Relaxed structures: K4HClBr2

In K4HClBr2, one Cl atom in 4 was replaced by O, S or Se. All runs used one cell of 32 atoms, in which the atoms and the lattice relaxed.

K4HClBr2 (P2/m), relaxed in r2SCAN+D4:
{"group": "P2/m", "cell": {"a": 7.749, "b": 4.473, "c": 7.781, "beta": 109.32}, "sites": [["Br", "1f", 0, 0.5, 0.5], ["Br", "1g", 0.5, 0, 0.5], ["Cl", "1e", 0.5, 0.5, 0], ["H", "1a", 0, 0, 0], ["K", "2m", 0.2484, 0, 0.768], ["K", "2n", 0.2365, 0.5, 0.2285]]}

O substituting for Cl in K4HClBr2 (P2/m), 1 in 4, spin-polarized, relaxed in HSE06:
{"group": "C2/m", "cell": {"a": 15.524, "b": 17.926, "c": 8.967, "beta": 125.21}, "sites": [["Br", "2a", 0, 0, 0], ["Br", "2b", 0, 0.5, 0], ["Br", "4g", 0, 0.2559, 0], ["Br", "8j", 0.2474, 0.3762, 0.5041], ["Cl", "2c", 0, 0, 0.5], ["Cl", "4h", 0, 0.2496, 0.5], ["H", "8j", 0.2486, 0.3768, 0.9978], ["K", "4i", 0.2375, 0.5, 0.7637], ["K", "4i", 0.2456, 0, 0.7617], ["K", "8j", 0.0098, 0.126, 0.7556], ["K", "8j", 0.013, 0.3816, 0.7402], ["K", "8j", 0.2474, 0.2469, 0.7658], ["O", "2d", 0, 0.5, 0.5]]}

O substituting for Cl in K4HClBr2 (P2/m), 1 in 4, spin-polarized, relaxed in PBEsol:
{"group": "C2/m", "cell": {"a": 15.261, "b": 17.601, "c": 8.826, "beta": 125.21}, "sites": [["Br", "2c", 0, 0, 0.5], ["Br", "2d", 0, 0.5, 0.5], ["Br", "4h", 0, 0.2419, 0.5], ["Br", "8j", 0.2489, 0.1242, 0.4936], ["Cl", "2b", 0, 0.5, 0], ["Cl", "4g", 0, 0.2505, 0], ["H", "8j", 0.2492, 0.1237, 0.001], ["K", "4i", 0.2318, 0, 0.2092], ["K", "4i", 0.2454, 0.5, 0.2291], ["K", "8j", 0.0101, 0.3735, 0.7632], ["K", "8j", 0.0106, 0.116, 0.7878], ["K", "8j", 0.2474, 0.2528, 0.229], ["O", "2a", 0, 0, 0]]}

O substituting for Cl in K4HClBr2 (P2/m), 1 in 4, spin-polarized, relaxed in r2SCAN:
{"group": "C2/m", "cell": {"a": 15.39, "b": 17.801, "c": 8.898, "beta": 125.12}, "sites": [["Br", "2a", 0, 0, 0], ["Br", "2b", 0, 0.5, 0], ["Br", "4g", 0, 0.2567, 0], ["Br", "8j", 0.2475, 0.3762, 0.504], ["Cl", "2c", 0, 0, 0.5], ["Cl", "4h", 0, 0.2496, 0.5], ["H", "8j", 0.249, 0.3765, 0.998], ["K", "4i", 0.2368, 0.5, 0.7632], ["K", "4i", 0.2454, 0, 0.7619], ["K", "8j", 0.01, 0.1262, 0.7557], ["K", "8j", 0.0129, 0.3818, 0.7395], ["K", "8j", 0.2471, 0.247, 0.7664], ["O", "2d", 0, 0.5, 0.5]]}

O substituting for Cl in K4HClBr2 (P2/m), 1 in 4, spin-polarized, relaxed in r2SCAN+D4:
{"group": "C2/m", "cell": {"a": 15.344, "b": 17.726, "c": 8.869, "beta": 125.16}, "sites": [["Br", "2a", 0, 0, 0], ["Br", "2b", 0, 0.5, 0], ["Br", "4g", 0, 0.2568, 0], ["Br", "8j", 0.2476, 0.3761, 0.5036], ["Cl", "2c", 0, 0, 0.5], ["Cl", "4h", 0, 0.2497, 0.5], ["H", "8j", 0.2489, 0.3763, 0.9975], ["K", "4i", 0.2363, 0.5, 0.7623], ["K", "4i", 0.2454, 0, 0.7629], ["K", "8j", 0.0103, 0.1262, 0.756], ["K", "8j", 0.013, 0.3819, 0.7394], ["K", "8j", 0.2471, 0.2471, 0.767], ["O", "2d", 0, 0.5, 0.5]]}

S substituting for Cl in K4HClBr2 (P2/m), 1 in 4, spin-polarized, relaxed in HSE06:
{"group": "C2/m", "cell": {"a": 15.588, "b": 18.191, "c": 9.045, "beta": 124.85}, "sites": [["Br", "2a", 0, 0, 0], ["Br", "2b", 0, 0.5, 0], ["Br", "4g", 0, 0.2483, 0], ["Br", "8j", 0.2466, 0.3761, 0.5018], ["Cl", "2c", 0, 0, 0.5], ["Cl", "4h", 0, 0.2477, 0.5], ["H", "8j", 0.2473, 0.1258, 0.9914], ["K", "4i", 0.2466, 0, 0.7596], ["K", "4i", 0.2496, 0.5, 0.7789], ["K", "8j", 0.009, 0.1244, 0.7505], ["K", "8j", 0.0158, 0.372, 0.7592], ["K", "8j", 0.2458, 0.2483, 0.7619], ["S", "2d", 0, 0.5, 0.5]]}

S substituting for Cl in K4HClBr2 (P2/m), 1 in 4, spin-polarized, relaxed in PBEsol:
{"group": "C2/m", "cell": {"a": 15.35, "b": 17.875, "c": 8.931, "beta": 124.73}, "sites": [["Br", "2c", 0, 0, 0.5], ["Br", "2d", 0, 0.5, 0.5], ["Br", "4h", 0, 0.2503, 0.5], ["Br", "8j", 0.2466, 0.374, 0.4914], ["Cl", "2b", 0, 0.5, 0], ["Cl", "4g", 0, 0.2518, 0], ["H", "8j", 0.2475, 0.3722, 0.9973], ["K", "4i", 0.2443, 0, 0.2363], ["K", "4i", 0.247, 0.5, 0.229], ["K", "8j", 0.0061, 0.1248, 0.7664], ["K", "8j", 0.0104, 0.375, 0.7684], ["K", "8j", 0.2456, 0.2481, 0.2297], ["S", "2a", 0, 0, 0]]}

S substituting for Cl in K4HClBr2 (P2/m), 1 in 4, spin-polarized, relaxed in r2SCAN:
{"group": "C2/m", "cell": {"a": 15.466, "b": 18.05, "c": 8.986, "beta": 124.76}, "sites": [["Br", "2a", 0, 0, 0], ["Br", "2b", 0, 0.5, 0], ["Br", "4g", 0, 0.2481, 0], ["Br", "8j", 0.2463, 0.3763, 0.5014], ["Cl", "2c", 0, 0, 0.5], ["Cl", "4h", 0, 0.2479, 0.5], ["H", "8j", 0.2467, 0.1259, 0.9911], ["K", "4i", 0.2464, 0, 0.7604], ["K", "4i", 0.2492, 0.5, 0.7786], ["K", "8j", 0.0087, 0.1244, 0.7499], ["K", "8j", 0.0156, 0.3721, 0.7591], ["K", "8j", 0.2456, 0.2487, 0.7621], ["S", "2d", 0, 0.5, 0.5]]}

S substituting for Cl in K4HClBr2 (P2/m), 1 in 4, spin-polarized, relaxed in r2SCAN+D4:
{"group": "C2/m", "cell": {"a": 15.429, "b": 17.981, "c": 8.961, "beta": 124.81}, "sites": [["Br", "2a", 0, 0, 0], ["Br", "2b", 0, 0.5, 0], ["Br", "4g", 0, 0.248, 0], ["Br", "8j", 0.2463, 0.3763, 0.5008], ["Cl", "2c", 0, 0, 0.5], ["Cl", "4h", 0, 0.2479, 0.5], ["H", "8j", 0.2467, 0.126, 0.9919], ["K", "4i", 0.2463, 0, 0.7609], ["K", "4i", 0.2492, 0.5, 0.778], ["K", "8j", 0.0083, 0.1244, 0.7495], ["K", "8j", 0.0155, 0.3721, 0.759], ["K", "8j", 0.2456, 0.249, 0.7623], ["S", "2d", 0, 0.5, 0.5]]}

Se substituting for Cl in K4HClBr2 (P2/m), 1 in 4, spin-polarized, relaxed in HSE06:
{"group": "C2/m", "cell": {"a": 15.61, "b": 18.26, "c": 9.069, "beta": 124.74}, "sites": [["Br", "2a", 0, 0, 0], ["Br", "2b", 0, 0.5, 0], ["Br", "4g", 0, 0.246, 0], ["Br", "8j", 0.2463, 0.3761, 0.5008], ["Cl", "2c", 0, 0, 0.5], ["Cl", "4h", 0, 0.2473, 0.5], ["H", "8j", 0.2464, 0.1266, 0.9892], ["K", "4i", 0.247, 0, 0.217], ["K", "4i", 0.2471, 0, 0.7589], ["K", "8j", 0.0088, 0.124, 0.7489], ["K", "8j", 0.017, 0.3696, 0.7645], ["K", "8j", 0.2453, 0.2491, 0.7606], ["Se", "2d", 0, 0.5, 0.5]]}

Se substituting for Cl in K4HClBr2 (P2/m), 1 in 4, spin-polarized, relaxed in PBEsol:
{"group": "C2/m", "cell": {"a": 15.393, "b": 17.957, "c": 8.946, "beta": 124.66}, "sites": [["Br", "2c", 0, 0, 0.5], ["Br", "2d", 0, 0.5, 0.5], ["Br", "4h", 0, 0.2532, 0.5], ["Br", "8j", 0.2466, 0.3738, 0.4894], ["Cl", "2b", 0, 0.5, 0], ["Cl", "4g", 0, 0.2521, 0], ["H", "8j", 0.2471, 0.3717, 0.9975], ["K", "4i", 0.2475, 0.5, 0.2283], ["K", "4i", 0.2493, 0, 0.2431], ["K", "8j", 0.0063, 0.1281, 0.7608], ["K", "8j", 0.0104, 0.3755, 0.7702], ["K", "8j", 0.245, 0.247, 0.2291], ["Se", "2a", 0, 0, 0]]}

Se substituting for Cl in K4HClBr2 (P2/m), 1 in 4, spin-polarized, relaxed in r2SCAN:
{"group": "C2/m", "cell": {"a": 15.501, "b": 18.117, "c": 9.009, "beta": 124.71}, "sites": [["Br", "2a", 0, 0, 0], ["Br", "2b", 0, 0.5, 0], ["Br", "4g", 0, 0.2457, 0], ["Br", "8j", 0.2462, 0.3762, 0.5002], ["Cl", "2c", 0, 0, 0.5], ["Cl", "4h", 0, 0.2475, 0.5], ["H", "8j", 0.2459, 0.1265, 0.989], ["K", "4i", 0.2468, 0, 0.7605], ["K", "4i", 0.2473, 0, 0.2179], ["K", "8j", 0.0083, 0.1239, 0.7481], ["K", "8j", 0.0162, 0.3697, 0.7638], ["K", "8j", 0.2452, 0.2494, 0.7611], ["Se", "2d", 0, 0.5, 0.5]]}

Se substituting for Cl in K4HClBr2 (P2/m), 1 in 4, spin-polarized, relaxed in r2SCAN+D4:
{"group": "C2/m", "cell": {"a": 15.486, "b": 18.07, "c": 8.995, "beta": 124.71}, "sites": [["Br", "2a", 0, 0, 0], ["Br", "2b", 0, 0.5, 0], ["Br", "4g", 0, 0.2456, 0], ["Br", "8j", 0.2461, 0.3763, 0.4994], ["Cl", "2c", 0, 0, 0.5], ["Cl", "4h", 0, 0.2475, 0.5], ["H", "8j", 0.2457, 0.1266, 0.9898], ["K", "4i", 0.2467, 0, 0.7606], ["K", "4i", 0.2473, 0, 0.2191], ["K", "8j", 0.0071, 0.1239, 0.7468], ["K", "8j", 0.0152, 0.3696, 0.7629], ["K", "8j", 0.2451, 0.2499, 0.7605], ["Se", "2d", 0, 0.5, 0.5]]}
